Hf2PdO (Cmcm)

This crystal was built from Hf2PdN (Cmcm) by replacing N by O.

The geometry is from r2SCAN (our DFT code, 500 eV cutoff) under symmetry constraints. Values from the hybrid HSE06 (our DFT code), the machine-learned potential SevenNet-l3i5 and BEEF-vdW (VASP) follow a separate relaxation.

Computing times, on virtual CPUs of a shared AMD EPYC server
Method | k-points | One run
r2SCAN (our DFT code) | 12×9×12 | 2 min on 2 CPUs
BEEF-vdW (VASP) | 12×9×12 | not given
HSE06 (our DFT code) | 10×7×10 | 44 s on 16 CPUs
SevenNet-l3i5 | n/a | under 1 s on 1 CPU
One run is the wall time to compute the 8-atom cell from scratch, at fixed geometry with those k-points, plus any analysis of its bands, orbitals and charges, which differs between methods.

HSE06 tends to make a metal's bands too wide and its moments too large, so a GGA is often nearer to measurement. BEEF-vdW is a GGA with nonlocal correlation for dispersion forces, fitted with surface chemistry in mind. The density of states is a broadened average over interpolated bands, and can be 20% or more from the value at the Fermi level itself.

The crystal is orthorhombic, Cmcm (No. 63), with a = 3.241 Å, b = 16.574 Å, c = 4.460 Å. Its sites are O 4c (0, 0.3038, 1/4); Pd 4c (0, 0.5463, 1/4); Hf 4c (0, 0.0966, 3/4), 4c (0, 0.7074, 1/4).

At 0 K, SevenNet-l3i5 finds a vibration that is very soft or unstable.

Property | Method and value
Formation energy (eV/atom) | r2SCAN gives −1.563, HSE06 gives −1.532, SevenNet-l3i5 gives −1.270
Volume per atom (Å³) | r2SCAN gives 14.97, HSE06 gives 14.99, SevenNet-l3i5 gives 15.55, BEEF-vdW gives 15.32
Bulk modulus (GPa) | SevenNet-l3i5 gives 160
Density of states at E_F (states/eV per atom) | r2SCAN gives 0.30, HSE06 gives 0.23, BEEF-vdW gives 0.35

It has no band gap in r2SCAN, and the states at the Fermi level are mainly Hf d. It has none in HSE06 either.